Relaxed structures: Nb7Co6

A uniaxial stress strained Nb7Co6 along [1-100]. Positive strain is tensile. The atoms and the rest of the lattice relaxed, so that the only stress is the imposed one.

Nb7Co6 (R-3m), -1% uniaxial strain along [1-100], relaxed in r2SCAN (VASP):
{"group": "C2/m", "cell": {"a": 8.492, "b": 4.963, "c": 9.097, "beta": 108.17}, "sites": [["Co", "4i", 0.0924, 0, 0.7646], ["Co", "8j", 0.1635, 0.2566, 0.235], ["Nb", "2a", 0, 0, 0], ["Nb", "4i", 0.0501, 0.5, 0.6501], ["Nb", "4i", 0.1529, 0.5, 0.9599], ["Nb", "4i", 0.1659, 0, 0.4979]]}

Nb7Co6 (R-3m), -1% uniaxial strain along [1-100], relaxed in PBEsol (VASP):
{"group": "C2/m", "cell": {"a": 8.423, "b": 4.923, "c": 9.057, "beta": 108.1}, "sites": [["Co", "4i", 0.0921, 0, 0.7644], ["Co", "8j", 0.1634, 0.2563, 0.2352], ["Nb", "2a", 0, 0, 0], ["Nb", "4i", 0.05, 0.5, 0.6497], ["Nb", "4i", 0.1529, 0.5, 0.9597], ["Nb", "4i", 0.1661, 0, 0.4982]]}

Nb7Co6 (R-3m), +1% uniaxial strain along [1-100], relaxed in r2SCAN (VASP):
{"group": "C2/m", "cell": {"a": 8.664, "b": 4.943, "c": 9.058, "beta": 108.55}, "sites": [["Co", "4i", 0.0926, 0, 0.765], ["Co", "8j", 0.1643, 0.2561, 0.2353], ["Nb", "2a", 0, 0, 0], ["Nb", "4i", 0.0499, 0.5, 0.6501], ["Nb", "4i", 0.1541, 0.5, 0.9609], ["Nb", "4i", 0.166, 0, 0.4979]]}

Nb7Co6 (R-3m), +1% uniaxial strain along [1-100], relaxed in PBEsol (VASP):
{"group": "C2/m", "cell": {"a": 8.593, "b": 4.902, "c": 9.018, "beta": 108.47}, "sites": [["Co", "4i", 0.0924, 0, 0.7649], ["Co", "8j", 0.1643, 0.2558, 0.2355], ["Nb", "2a", 0, 0, 0], ["Nb", "4i", 0.0498, 0.5, 0.6498], ["Nb", "4i", 0.154, 0.5, 0.9606], ["Nb", "4i", 0.1661, 0, 0.4982]]}

Nb7Co6 (R-3m), +2% uniaxial strain along [1-100], relaxed in r2SCAN (VASP):
{"group": "C2/m", "cell": {"a": 8.75, "b": 4.933, "c": 9.04, "beta": 108.72}, "sites": [["Co", "4i", 0.0927, 0, 0.7652], ["Co", "8j", 0.1648, 0.2558, 0.2355], ["Nb", "2a", 0, 0, 0], ["Nb", "4i", 0.0498, 0.5, 0.6502], ["Nb", "4i", 0.1547, 0.5, 0.9614], ["Nb", "4i", 0.166, 0, 0.4979]]}

Nb7Co6 (R-3m), +2% uniaxial strain along [1-100], relaxed in PBEsol (VASP):
{"group": "C2/m", "cell": {"a": 8.679, "b": 4.891, "c": 9.0, "beta": 108.63}, "sites": [["Co", "4i", 0.0925, 0, 0.7652], ["Co", "8j", 0.1649, 0.2556, 0.2357], ["Nb", "2a", 0, 0, 0], ["Nb", "4i", 0.0496, 0.5, 0.6498], ["Nb", "4i", 0.1546, 0.5, 0.9612], ["Nb", "4i", 0.166, 0, 0.4982]]}

Nb7Co6 (R-3m), +2% uniaxial strain along [1-100], other dimensions held, relaxed in r2SCAN (VASP):
{"group": "C2/m", "cell": {"a": 8.75, "b": 4.953, "c": 9.095, "beta": 108.7}, "sites": [["Co", "4i", 0.0927, 0, 0.7651], ["Co", "8j", 0.1646, 0.2559, 0.2355], ["Nb", "2a", 0, 0, 0], ["Nb", "4i", 0.05, 0.5, 0.6505], ["Nb", "4i", 0.1546, 0.5, 0.9616], ["Nb", "4i", 0.166, 0, 0.4979]]}

Nb7Co6 (R-3m), +2% uniaxial strain along [1-100], other dimensions held, relaxed in PBEsol (VASP):
{"group": "C2/m", "cell": {"a": 8.679, "b": 4.912, "c": 9.055, "beta": 108.63}, "sites": [["Co", "4i", 0.0925, 0, 0.765], ["Co", "8j", 0.1646, 0.2556, 0.2357], ["Nb", "2a", 0, 0, 0], ["Nb", "4i", 0.0498, 0.5, 0.6501], ["Nb", "4i", 0.1544, 0.5, 0.9613], ["Nb", "4i", 0.1661, 0, 0.4983]]}
